Computed properties of IrPtCu2Al4 (P3m1)

IrPtCu2Al4 was built from IrAgCu2Al4 (P3m1; itself made from IrAl3 by substitution) by replacing Ag by Pt.

Our DFT code relaxed the cell in r2SCAN, with our DFT code's soft PAW datasets, plane waves to 500 eV, Gaussian smearing of 0.1 eV. A copy was also relaxed with PBEsol (our DFT code) and the machine-learned potential PET-OMat-S.

Computing times, on virtual CPUs of a shared AMD EPYC server
Method | k-points | One run
r2SCAN (our DFT code) | 11×11×5 | 72 s on 1 CPU
r2SCAN (VASP) | 11×11×5 | not given
PBEsol (our DFT code) | 11×11×5 | 47 s on 1 CPU
r2SCAN+SOC (our DFT code) | 11×11×5 | 2.1 min on 1 CPU
HSE06 (our DFT code) | 9×9×4 | 52 s on 6 CPUs
HISS+SOC (our DFT code) | 9×9×4 | 2.4 min on 16 CPUs
PET-OMat-S | n/a | under 1 s on 1 CPU
One run is the wall time to compute the 8-atom cell from scratch, at fixed geometry with those k-points, plus any analysis of its bands, orbitals and charges, which differs between methods.

The density of states is a broadened average over interpolated bands, and can be 20% or more from the value at the Fermi level itself.

The crystal is trigonal (P3m1). Its primitive cell in JSON:
{"lattice_angstrom": [[4.1407, 0.0, 0.0], [-2.0704, 3.586, 0.0], [0.0, 0.0, 7.839]], "species": ["Al", "Al", "Al", "Al", "Cu", "Cu", "Pt", "Ir"], "fractional": [[0.0, 0.0, 0.6904], [0.6667, 0.3333, 0.0849], [0.6667, 0.3333, 0.4331], [0.3333, 0.6667, 0.8993], [0.0, 0.0, 0.3475], [0.3333, 0.6667, 0.5632], [0.3333, 0.6667, 0.2191], [0.6667, 0.3333, 0.7626]]}

Formation energy (eV/atom): r2SCAN gives −0.662, PBEsol gives −0.593, PET-OMat-S gives −0.609
Volume per atom (Å³): r2SCAN gives 14.55, PBEsol gives 14.48, PET-OMat-S gives 14.88
Bulk modulus (GPa): PBEsol gives 161, PET-OMat-S gives 145
Density of states at E_F (states/eV per atom): r2SCAN gives 0.27, PBEsol gives 0.29
Shear modulus (GPa): PBEsol gives 48, PET-OMat-S gives 49

It has no band gap in r2SCAN. It has none in HSE06 or HISS+SOC either.

At 0 K, PET-OMat-S finds no imaginary vibration in a supercell of 32 atoms.